Relaxed structures: LiGaSiO4

Hydrostatic pressure was applied to LiGaSiO4. The atoms and the lattice relaxed at each pressure.

LiGaSiO4 (C2/m), relaxed in PBEsol (VASP):
{"group": "C2/m", "cell": {"a": 9.825, "b": 5.648, "c": 4.77, "beta": 90.34}, "sites": [["Ga", "2a", 0, 0, 0], ["Ga", "2d", 0, 0.5, 0.5], ["Li", "4f", 0.25, 0.25, 0.5], ["O", "4i", 0.1635, 0.5, 0.7235], ["O", "4i", 0.1747, 0, 0.8049], ["O", "8j", 0.0883, 0.2771, 0.2253], ["Si", "4i", 0.171, 0.5, 0.0621]]}

LiGaSiO4 (C2/m), at 4 GPa, relaxed in PBEsol (VASP):
{"group": "C2/m", "cell": {"a": 9.765, "b": 5.573, "c": 4.731, "beta": 90.5}, "sites": [["Ga", "2a", 0, 0, 0], ["Ga", "2d", 0, 0.5, 0.5], ["Li", "4f", 0.25, 0.25, 0.5], ["O", "4i", 0.1642, 0.5, 0.7231], ["O", "4i", 0.1744, 0, 0.8001], ["O", "8j", 0.0882, 0.2747, 0.2261], ["Si", "4i", 0.1715, 0.5, 0.0631]]}

LiGaSiO4 (C2/m), at 8 GPa, relaxed in PBEsol (VASP):
{"group": "C2/m", "cell": {"a": 9.704, "b": 5.513, "c": 4.696, "beta": 90.64}, "sites": [["Ga", "2a", 0, 0, 0], ["Ga", "2d", 0, 0.5, 0.5], ["Li", "4f", 0.25, 0.25, 0.5], ["O", "4i", 0.1649, 0.5, 0.7228], ["O", "4i", 0.1737, 0, 0.7958], ["O", "8j", 0.0883, 0.2729, 0.2269], ["Si", "4i", 0.1721, 0.5, 0.0642]]}

LiGaSiO4 (C2/m), at 12 GPa, relaxed in PBEsol (VASP):
{"group": "C2/m", "cell": {"a": 9.646, "b": 5.462, "c": 4.665, "beta": 90.77}, "sites": [["Ga", "2a", 0, 0, 0], ["Ga", "2d", 0, 0.5, 0.5], ["Li", "4f", 0.25, 0.25, 0.5], ["O", "4i", 0.1656, 0.5, 0.7226], ["O", "4i", 0.173, 0, 0.7918], ["O", "8j", 0.0885, 0.2713, 0.2277], ["Si", "4i", 0.1726, 0.5, 0.0652]]}
